Relaxed structures: K3Mo2O7Br

In K3Mo2O7Br, every Br atom was replaced by Cl or I. Each began in the structure of K3Mo2O7Br, and the atoms and the lattice relaxed within its symmetry.

K3Mo2O7Br (P63/mmc), relaxed in PBEsol (VASP):
{"group": "P6_3/mmc", "cell": {"a": 5.978, "c": 15.592}, "sites": [["Br", "2d", "1/3", "2/3", 0.75], ["K", "2c", "1/3", "2/3", 0.25], ["K", "4f", "1/3", "2/3", 0.5416], ["Mo", "4e", 0, 0, 0.1299], ["O", "2b", 0, 0, 0.25], ["O", "12k", 0.1577, 0.3155, 0.0911]]}

K3Mo2O7I (P63/mmc), held on the lattice of K3Mo2O7Br, relaxed in PBEsol (VASP):
{"group": "P6_3/mmc", "cell": {"a": 5.978, "c": 15.593}, "sites": [["I", "2d", "1/3", "2/3", 0.75], ["K", "2c", "1/3", "2/3", 0.25], ["K", "4f", "1/3", "2/3", 0.5358], ["Mo", "4e", 0, 0, 0.1299], ["O", "2b", 0, 0, 0.25], ["O", "12k", 0.1576, 0.3152, 0.0909]]}
